Cubic YAgSn from first principles

YAgSn was derived from ScAgSn (F-43m) by replacing Sc by Y.

How was it computed?
Our DFT code relaxed the cell in PBEsol, with our DFT code's soft PAW datasets, plane waves to 420 eV, Gaussian smearing of 0.1 eV. A copy was also relaxed with the hybrid HSE06 (our DFT code).

Computing times, on virtual CPUs of a shared AMD EPYC server
Method | k-points | One run
PBEsol (our DFT code) | 9×9×9 | 18 s on 1 CPU
r2SCAN (our DFT code) | 9×9×9 | 14 s on 1 CPU
OFR2 (VASP) | 9×9×9 | not given
HSE06 (our DFT code) | 7×7×7 | 50 s on 2 CPUs
One run is the wall time to compute the 3-atom cell from scratch, at fixed geometry with those k-points, plus any analysis of its bands, orbitals and charges, which differs between methods.

The plasma energy is the unscreened one, from the bands' slopes on the Fermi surface, which was sampled on a fine grid of its own, and not on the k-mesh. It is not the plasmon's energy, which is shifted by transitions between bands. Among metals that have been measured, Drude fits to optical data mostly come within 10% of such values for simple and noble metals. They are up to about 40% lower for transition metals and their compounds, and lower still for strongly correlated ones. The product ρλ of resistivity and mean free path follows from the Fermi surface alone, which was sampled on a fine grid of its own, and not on the k-mesh. It assumes one mean free path λ for all electrons, and gives neither ρ nor λ by itself. The smaller it is, the less resistivity a thin film's or wire's surfaces add. As a guide to real films it is rough: among metals that have been measured, fits to resistivity against thickness match it for some, and are larger for most, at times tenfold. HSE06 tends to make a metal's bands too wide and its moments too large, so a GGA is often nearer to measurement.

What does the calculation predict?
Method | Formation energy (eV/atom) | Volume per atom (Å³) | Drude plasma energy (mean over directions), in eV | Resistivity times mean free path, ρλ (mean over directions), in 10⁻¹⁶ Ω m²
PBEsol | −0.618 | 24.43 | 1.53 | 83.2
HSE06 | −0.635 | 25.21 | n/a | n/a

It has no band gap in PBEsol, and the states at the Fermi level are mainly Y d and Sn p. It has none in HSE06 either.

What has been measured?
A sample of this composition has been made, with a cell that fits P63mc (Sebastian et al., 2006).

What is known of its stability?
At 0 K, PBEsol finds no imaginary vibration in a supercell of 192 atoms.

Where are the atoms?
The crystal is cubic (F-43m). Its primitive cell in JSON:
{"lattice_angstrom": [[0.0, 3.3215, 3.3215], [3.3215, 0.0, 3.3215], [3.3215, 3.3215, 0.0]], "species": ["Y", "Ag", "Sn"], "fractional": [[0.0, 0.0, 0.0], [0.75, 0.75, 0.75], [0.5, 0.5, 0.5]]}